Relaxed structures: Si2GeO6

The amount of N in Si2GeO6 was varied, by putting it in place of one O atom (site 1 of 3) in cells of 36 and 9 atoms. In each cell the atoms and the lattice relaxed.

N substituting for O (site 1 of 3) in Si2GeO6 (C2), 4.17% N, spin-polarized, relaxed in PBE:
36
Lattice="5.5934 -0.0327 5.0302 5.5656 0.0165 -4.9992 -0.1133 8.8182 -0.0435" pbc="T T T"
O 6.206 1.251 -3.676
O 4.823 7.561 -3.733
Ge 5.444 8.812 -2.674
O 2.465 2.565 -2.183
O 2.985 6.291 -2.236
O 8.549 6.327 -2.212
O 8.046 2.429 -2.131
O 4.24 0.614 -1.642
O 6.725 8.21 -1.636
Si 3.662 2.071 -1.189
O 4.889 3.152 -1.209
O 6.178 5.645 -1.195
Si 1.795 6.76 -1.222
Si 7.362 6.773 -1.187
Si 9.268 2.016 -1.133
Ge 5.531 4.397 -0.147
O 3.034 1.929 0.311
O 2.436 6.938 0.265
O 8 6.954 0.301
O 8.649 1.867 0.367
O 4.216 5.003 0.845
O 9.758 4.999 0.798
O 6.82 3.776 0.87
N 1.287 3.913 0.961
O 6.236 1.228 1.341
Si 9.19 6.443 1.298
Si 3.609 6.454 1.293
O 4.828 7.55 1.274
Si 1.858 2.328 1.371
Si 7.435 2.341 1.352
Ge 5.487 8.781 2.337
O 6.79 8.176 3.345
O 4.313 0.551 3.421
O 4.88 3.127 3.787
O 6.182 5.623 3.771
Ge 5.548 4.374 4.845

N substituting for O (site 1 of 3) in Si2GeO6 (C2), 16.7% N, spin-polarized, relaxed in PBE:
9
Lattice="-0.0693 0.1023 -5.0693 -0.0459 4.3718 2.4444 5.6039 -0.0377 0.076" pbc="T T T"
O 0.627 1.271 -3.735
Si 1.8 2.41 -3.708
O 2.458 2.54 -2.224
O 4.209 0.594 -1.674
O 4.881 3.139 -1.267
Si 3.653 2.059 -1.221
Ge -0.064 4.384 -0.227
O 3.045 1.954 0.289
N 1.231 3.869 0.947
